Relaxed structures: Na5ReO6

In Na5ReO6, a fraction x of the Na atoms was replaced by Li. Every composition used one cell of 12 atoms with 5 of these sites, and the atoms and the lattice relaxed.

Na5ReO6 (C2/m), relaxed in r2SCAN (VASP):
{"group": "C2/m", "cell": {"a": 5.624, "b": 9.666, "c": 5.565, "beta": 110.52}, "sites": [["Na", "2d", 0, 0.5, 0.5], ["Na", "4g", 0, 0.3337, 0], ["Na", "4h", 0, 0.1721, 0.5], ["O", "4i", 0.2051, 0, 0.7939], ["O", "8j", 0.2103, 0.1395, 0.2145], ["Re", "2a", 0, 0, 0]]}

Na3Li2ReO6 (C2), relaxed in r2SCAN (VASP):
{"group": "C2", "cell": {"a": 5.368, "b": 9.424, "c": 5.492, "beta": 113.49}, "sites": [["Li", "2a", 0, 0.6546, 0], ["Li", "2b", 0, 0.5081, 0.5], ["Na", "2a", 0, 0.3293, 0], ["Na", "2b", 0, 0.1801, 0.5], ["Na", "2b", 0, 0.8239, 0.5], ["O", "4c", 0.2118, 0.0077, 0.7973], ["O", "4c", 0.2224, 0.8564, 0.2255], ["O", "4c", 0.2416, 0.1384, 0.2267], ["Re", "2a", 0, 0.9991, 0]]}

NaLi4ReO6 (C2), relaxed in r2SCAN (VASP):
{"group": "C2", "cell": {"a": 5.085, "b": 8.957, "c": 5.192, "beta": 109.99}, "sites": [["Li", "2a", 0, 0.3385, 0], ["Li", "2a", 0, 0.6662, 0], ["Li", "2b", 0, 0.1649, 0.5], ["Li", "2b", 0, 0.499, 0.5], ["Na", "2b", 0, 0.8183, 0.5], ["O", "4c", 0.2254, 0.1479, 0.2328], ["O", "4c", 0.229, 0.0073, 0.7797], ["O", "4c", 0.2376, 0.8507, 0.2157], ["Re", "2a", 0, 0.0012, 0]]}

Li5ReO6 (C2/m), relaxed in PBEsol (VASP):
{"group": "C2/m", "cell": {"a": 5.03, "b": 8.684, "c": 5.0, "beta": 109.94}, "sites": [["Li", "2d", 0, 0.5, 0.5], ["Li", "4g", 0, 0.3336, 0], ["Li", "4h", 0, 0.1768, 0.5], ["O", "4i", 0.2299, 0, 0.7707], ["O", "8j", 0.2322, 0.1544, 0.2351], ["Re", "2a", 0, 0, 0]]}
